Relaxed structures: K2ReI6

In K2ReI6, a fraction x of the I atoms was replaced by Cl. Every composition used one cell of 9 atoms with 6 of these sites, and the atoms and the lattice relaxed.

K2ReCl6 (Fm-3m), spin-polarized, not the ground state, unstable to distortion according to a learned potential, relaxed in PBE (GPAW):
{"group": "Fm-3m", "cell": {"a": 10.014}, "sites": [["Cl", "24e", 0, 0, 0.2368], ["K", "8c", 0.25, 0.25, 0.25], ["Re", "4a", 0, 0, 0]]}
